Relaxed structures: Li3In2

Films of Li3In2 with (10-11) faces were cut to different thicknesses. Each has the bulk's composition, and bare surfaces. The in-plane lattice was held at the bulk's, and all atoms relaxed.

Li3In2 (R-3m), relaxed in AM05 (SIESTA):
{"group": "R-3m", "cell": {"a": 4.72, "c": 14.553}, "sites": [["In", "6c", 0, 0, 0.2075], ["Li", "3a", 0, 0, 0], ["Li", "6c", 0, 0, 0.4033]]}

The (10-11) surface of Li3In2 (R-3m), 3.9 Å film, relaxed in PBEsol (Quantum ESPRESSO):
5
Lattice="4.6928 0 0 -2.3464 5.0056 0 0 0 16.1641" pbc="T T F"
Li 2.346 3 6.294
In 0 0.941 7.271
Li 0 3.906 8.082
In 2.346 1.865 8.893
Li 2.346 4.811 9.87

The (10-11) surface of Li3In2 (R-3m), 3.9 Å film, relaxed in AM05 (SIESTA):
5
Lattice="4.7198 0 0 -2.3599 5.0386 0 0 0 16.1641" pbc="T T F"
Li 2.36 3.096 6.328
In 0 0.969 7.238
Li 0 3.931 8.082
In 2.36 1.855 8.927
Li 2.36 4.766 9.836

The (10-11) surface of Li3In2 (R-3m), 7.8 Å film, relaxed in PBEsol (Quantum ESPRESSO):
10
Lattice="4.6928 0 0 -2.3464 5.0056 0 0 0 20.0772" pbc="T T F"
Li 2.346 2.94 6.271
In 0 1.005 7.164
Li 0 3.946 7.952
In 2.346 1.745 8.851
Li 2.346 4.507 9.683
Li 0 2.204 10.394
In 0 4.966 11.226
Li 2.346 2.765 12.125
In 0 0.7 12.913
Li 0 3.771 13.806

The (10-11) surface of Li3In2 (R-3m), 7.8 Å film, relaxed in AM05 (SIESTA):
10
Lattice="4.7198 0 0 -2.3599 5.0386 0 0 0 20.0772" pbc="T T F"
Li 2.36 3.037 6.255
In 0 1.007 7.112
Li 0 3.939 7.979
In 2.36 1.753 8.836
Li 2.36 4.536 9.673
Li 0 2.22 10.404
In 0 5.003 11.241
Li 2.36 2.816 12.098
In 0 0.71 12.965
Li 0 3.719 13.822

The (10-11) surface of Li3In2 (R-3m), 11.7 Å film, relaxed in PBEsol (Quantum ESPRESSO):
15
Lattice="4.6928 0 0 -2.3464 5.0056 0 0 0 23.9902" pbc="T T F"
Li 2.346 2.915 6.245
In 0 1.086 7.094
Li 0 3.962 7.887
In 2.346 1.703 8.831
Li 2.346 4.515 9.56
Li 0 2.184 10.324
In 0 4.907 11.186
Li 2.346 2.805 11.995
In 0 0.704 12.804
Li 0 3.427 13.666
Li 2.346 1.096 14.43
In 2.346 3.908 15.159
Li 0 1.649 16.103
In 0 4.525 16.896
Li 2.346 2.696 17.745

The (10-11) surface of Li3In2 (R-3m), 11.7 Å film, relaxed in AM05 (SIESTA):
15
Lattice="4.7198 0 0 -2.3599 5.0386 0 0 0 23.9902" pbc="T T F"
Li 2.36 3.047 6.243
In 0 1.087 7.041
Li 0 3.952 7.925
In 2.36 1.713 8.812
Li 2.36 4.538 9.541
Li 0 2.202 10.323
In 0 4.932 11.179
Li 2.36 2.824 11.995
In 0 0.716 12.811
Li 0 3.446 13.667
Li 2.36 1.11 14.449
In 2.36 3.935 15.179
Li 0 1.696 16.066
In 0 4.561 16.949
Li 2.36 2.601 17.748
